Y2PdAs2 (P63mc)

The starting structure is a calculated one, made by putting other elements into a structure from the Materials Project or the Crystallography Open Database and relaxing it with the learned potential PET-OMat.

How was it computed?
Structure relaxed by r2SCAN in our DFT code. Relaxed separately: PBEsol (our DFT code) and the machine-learned potential PET-OMat-S.

Computing times, on virtual CPUs of a shared AMD EPYC server
Method | k-points | One run
r2SCAN (our DFT code) | 8×8×2 | 51 s on 1 CPU
r2SCAN (VASP) | 8×8×2 | not given
PBEsol (our DFT code) | 8×8×2 | 28 s on 1 CPU
v2-sregTM (VASP) | 8×8×2 | not given
r2SCAN+D3(BJ) (our DFT code) | 8×8×2 | 33 s on 1 CPU
HSE06 (our DFT code) | 8×8×2 | 71 s on 6 CPUs
PET-OMat-S | n/a | under 1 s on 1 CPU
One run is the wall time to compute the 10-atom cell from scratch, at fixed geometry with those k-points, plus any analysis of its bands, orbitals and charges, which differs between methods.

The density of states is a broadened average over interpolated bands, and can be 20% or more from the value at the Fermi level itself.

Where are the atoms?
The crystal is hexagonal (P63mc). Its primitive cell in JSON:
{"lattice_angstrom": [[4.2545, 0.0, 0.0], [-2.1273, 3.6845, 0.0], [0.0, 0.0, 14.0547]], "species": ["As", "As", "As", "As", "Y", "Y", "Y", "Y", "Pd", "Pd"], "fractional": [[0.0, 0.0, 0.3876], [0.0, 0.0, 0.8876], [0.3333, 0.6667, 0.6433], [0.6667, 0.3333, 0.1433], [0.3333, 0.6667, 0.0007], [0.6667, 0.3333, 0.5007], [0.3333, 0.6667, 0.2687], [0.6667, 0.3333, 0.7687], [0.0, 0.0, 0.1236], [0.0, 0.0, 0.6236]]}

What is known of its stability?
At 0 K, PBEsol finds no imaginary vibration at the zone centre, though PET-OMat-S finds it unstable, with imaginary vibration in a supercell of 40 atoms (down to 28i cm⁻¹).

What does the calculation predict?
Property | Method and value
Formation energy (eV/atom) | r2SCAN gives −1.511, PBEsol gives −1.355, PET-OMat-S gives −1.316
Volume per atom (Å³) | r2SCAN gives 22.03, PBEsol gives 21.16, PET-OMat-S gives 22.13
Bulk modulus (GPa) | PBEsol gives 97, PET-OMat-S gives 86
Density of states at E_F (states/eV per atom) | r2SCAN gives 0.18, PBEsol gives 0.21

It has no band gap in r2SCAN. It has none in HSE06 either.